Tetragonal Cs2USe4 from first principles

This crystal was modelled from Rb2UO4 (I4/mmm) by replacing Rb by Cs, then replacing O by Se.

r2SCAN: meta-GGA DFT (our DFT code), gave the structure
HSE06: hybrid DFT (our DFT code), relaxed for itself
PBEsol: plane-wave DFT (our DFT code), relaxed for itself
PBEsol+U: plane-wave DFT (VASP; U = 4 eV on U f), at the r2SCAN geometry

Computing times, on virtual CPUs of a shared AMD EPYC server
Method | k-points | One run
r2SCAN (our DFT code) | 5×5×5 | 74 s on 1 CPU
PBEsol (our DFT code) | 5×5×5 | 33 s on 1 CPU
PBEsol+U (VASP) | 5×5×5 | not given
r2SCAN+D4 (our DFT code) | 5×5×5 | 41 s on 1 CPU
r2SCANh (VASP) | 4×4×4 | not given
HSE06 (our DFT code) | 4×4×4 | 3.1 min on 4 CPUs
One run is the wall time to compute the 7-atom cell from scratch, at fixed geometry with those k-points, plus any analysis of its bands, orbitals and charges, which differs between methods. Semilocal runs correct the energies, forces and stresses of r2SCANh (VASP) and HSE06 (our DFT code) for a coarse k-mesh, and a single run's time leaves them out.

Spin-orbit coupling is left out of the properties listed below, though it is strong in a 5f shell. Spin-orbit coupling splits 5f bands by about 1 eV, so the gaps, masses and densities of states of a method without it are rough. The HSE06 k-mesh is coarse, which can put its gap about 0.05 eV off.

data_Cs2USe4
_symmetry_space_group_name_H-M 'I4/mmm'
_symmetry_Int_Tables_number 139
_cell_length_a 5.449
_cell_length_b 5.449
_cell_length_c 17.986
_cell_angle_alpha 90
_cell_angle_beta 90
_cell_angle_gamma 90
loop_
_atom_site_label
_atom_site_fract_x
_atom_site_fract_y
_atom_site_fract_z
Se1 0 0.5 0
Se2 0 0 0.1445
Cs1 0 0 0.3523
U1 0 0 0

U has 6 Se at 2.60 to 2.72 Å.

Property | r2SCAN | HSE06 | PBEsol | PBEsol+U
Band gap (eV) | 0.41 | 1.00 | 0.33 | 0.62
Formation energy (eV/atom) | −1.394 | −1.335 | −1.138 | n/a
Volume per atom (Å³) | 38.14 | 37.86 | 36.67 | n/a
Bulk modulus (GPa) | n/a | 23 | 26 | n/a
Harmonic-mean electron mass (m_e) | 0.740 | 0.894 | 0.593 | n/a
Harmonic-mean hole mass (m_e) | 0.68 | 0.36 | 0.60 | n/a
Shear modulus (GPa) | n/a | 11 | 11 | n/a
Highest TO phonon at Γ (cm⁻¹) | n/a | 249 | 237 | n/a

In r2SCAN the gap is direct; the valence edge is mainly Se p; the conduction edge is mainly U f.

At 0 K, PBEsol finds no imaginary vibration at the zone centre.